Relaxed structures: PtCu5

The amount of Fe in PtCu5 was varied, by putting it in place of one Cu atom (site 3 of 3) in cells of 24 and 6 atoms. In each cell the atoms and the lattice relaxed.

PtCu5 (P-3m1), relaxed in PBE (CP2K):
{"group": "P-3m1", "cell": {"a": 2.653, "c": 12.694}, "sites": [["Cu", "1b", 0, 0, 0.5], ["Cu", "2d", "1/3", "2/3", 0.1762], ["Cu", "2d", "1/3", "2/3", 0.6626], ["Pt", "1a", 0, 0, 0]]}

Fe substituting for Cu (site 3 of 3) in PtCu5 (P-3m1), 5% Fe, spin-polarized, relaxed in PBEsol (Quantum ESPRESSO):
{"group": "P-3m1", "cell": {"a": 5.232, "c": 12.321}, "sites": [["Cu", "2d", "1/3", "2/3", 0.3381], ["Cu", "2d", "1/3", "2/3", 0.8237], ["Cu", "3f", 0, 0.5, 0.5], ["Cu", "6i", 0.1667, 0.3335, 0.6622], ["Cu", "6i", 0.1669, 0.3337, 0.1768], ["Fe", "1b", 0, 0, 0.5], ["Pt", "1a", 0, 0, 0], ["Pt", "3e", 0, 0.5, 0]]}

Fe substituting for Cu (site 3 of 3) in PtCu5 (P-3m1), 20% Fe, relaxed in PBEsol (Quantum ESPRESSO):
6
Lattice="2.5734 0 0 -1.2867 2.2286 0 0 0 12.4509" pbc="T T T"
Pt 0 0 0
Cu 0 1.486 2.221
Cu 1.287 0.743 4.237
Fe 0 0 6.225
Cu 0 1.486 8.214
Cu 1.287 0.743 10.23

Fe substituting for Cu (site 3 of 3) in PtCu5 (P-3m1), 20% Fe, relaxed in PBE (CP2K):
6
Lattice="2.6205 0 0 -1.3103 2.2694 0 0 0 12.7202" pbc="T T T"
Pt 0 0 0
Cu 0 1.513 2.265
Cu 1.31 0.756 4.334
Fe 0 0 6.36
Cu 0 1.513 8.386
Cu 1.31 0.756 10.455
